Relaxed structures: ZrTeSe4

Sheets with different numbers of (100) layers were taken from layered ZrTeSe4, stacked as in the bulk. Indices refer to the conventional cell of the ordered crystal (P2/m). Each sheet stands free in vacuum, and its atoms and in-plane lattice relaxed.

ZrTeSe4 (P2/m), relaxed in rev-vdW-DF2 (Quantum ESPRESSO):
{"group": "P2/m", "cell": {"a": 6.089, "b": 3.867, "c": 6.831, "beta": 90.43}, "sites": [["Se", "2m", 0.2649, 0, 0.32], ["Se", "2n", 0.2585, 0.5, 0.8421], ["Te", "1f", 0, 0.5, 0.5], ["Zr", "1a", 0, 0, 0]]}

ZrTeSe4 (P2/m), relaxed in LDA (SIESTA):
{"group": "P2/m", "cell": {"a": 5.912, "b": 3.838, "c": 6.783, "beta": 90.44}, "sites": [["Se", "2m", 0.2728, 0, 0.3178], ["Se", "2n", 0.2653, 0.5, 0.8439], ["Te", "1f", 0, 0.5, 0.5], ["Zr", "1a", 0, 0, 0]]}

A sheet of ZrTeSe4 (P2/m), 1 layer, relaxed in HSE06+D3 (VASP):
6
Lattice="6.7825 0 0 0 3.8428 0 0 0 16.2296" pbc="T T F"
Se 2.185 0 6.532
Se 5.677 1.921 6.572
Zr 0 0 8.115
Te 3.391 1.921 8.115
Se 4.598 0 9.697
Se 1.106 1.921 9.658

A sheet of ZrTeSe4 (P2/m), 1 layer, relaxed in rev-vdW-DF2 (Quantum ESPRESSO):
6
Lattice="6.8222 0 0 0 3.8599 0 0 0 16.2296" pbc="T T F"
Se 2.178 0 6.497
Se 5.727 1.93 6.551
Zr 0 0 8.115
Te 3.411 1.93 8.115
Se 4.644 0 9.733
Se 1.095 1.93 9.679

A sheet of ZrTeSe4 (P2/m), 1 layer, relaxed in r2SCAN+D3(BJ) (VASP):
6
Lattice="6.8115 0 0 0 3.8589 0 0 0 16.2296" pbc="T T F"
Se 2.188 0 6.519
Se 5.706 1.929 6.566
Zr 0 0 8.115
Te 3.406 1.929 8.115
Se 4.623 0 9.711
Se 1.105 1.929 9.663

A sheet of ZrTeSe4 (P2/m), 1 layer, relaxed in LDA (SIESTA):
6
Lattice="6.7681 0 0 0 3.8274 0 0 0 16.2296" pbc="T T F"
Se 2.149 0 6.499
Se 5.69 1.914 6.56
Zr 0 0 8.115
Te 3.384 1.914 8.115
Se 4.619 0 9.731
Se 1.078 1.914 9.67

A sheet of ZrTeSe4 (P2/m), 2 layers, relaxed in HSE06+D3 (VASP):
12
Lattice="6.7793 0 0 0 3.8421 0 0 0 22.2935" pbc="T T F"
Se 2.181 0 6.427
Se 5.682 1.921 6.472
Zr 0.008 0 8.031
Te 3.408 1.921 7.995
Se 4.596 0 9.586
Se 1.11 1.921 9.56
Se 2.234 0 12.708
Se 5.72 1.921 12.734
Zr 0.042 0 14.262
Te 3.423 1.921 14.298
Se 1.149 1.921 15.822
Se 4.649 0 15.867

A sheet of ZrTeSe4 (P2/m), 2 layers, relaxed in rev-vdW-DF2 (Quantum ESPRESSO):
12
Lattice="6.8237 0 0 0 3.8627 0 0 0 22.2935" pbc="T T F"
Se 2.182 0 6.469
Se 5.75 1.931 6.527
Zr 0.018 0 8.108
Te 3.441 1.931 8.073
Se 4.655 0 9.703
Se 1.109 1.931 9.668
Se 2.22 0 12.591
Se 5.766 1.931 12.625
Zr 0.033 0 14.186
Te 3.434 1.931 14.221
Se 4.693 0 15.824
Se 1.125 1.931 15.766

A sheet of ZrTeSe4 (P2/m), 2 layers, relaxed in r2SCAN+D3(BJ) (VASP):
12
Lattice="6.8083 0 0 0 3.8586 0 0 0 22.2935" pbc="T T F"
Se 2.19 0 6.471
Se 5.721 1.929 6.524
Zr 0.016 0 8.091
Te 3.431 1.929 8.052
Se 1.118 1.929 9.628
Se 4.628 0 9.658
Se 2.231 0 12.635
Se 5.742 1.929 12.665
Zr 0.035 0 14.203
Te 3.428 1.929 14.242
Se 4.669 0 15.822
Se 1.138 1.929 15.769

A sheet of ZrTeSe4 (P2/m), 2 layers, relaxed in LDA (SIESTA):
12
Lattice="6.7746 0 0 0 3.8335 0 0 0 22.2935" pbc="T T F"
Se 2.163 0 6.581
Se 5.717 1.917 6.64
Zr 0.026 0 8.191
Te 3.421 1.917 8.194
Se 4.647 0 9.811
Se 1.088 1.917 9.765
Se 2.178 0 12.483
Se 5.737 1.917 12.529
Zr 0.025 0 14.103
Te 3.405 1.917 14.1
Se 4.662 0 15.712
Se 1.108 1.917 15.653
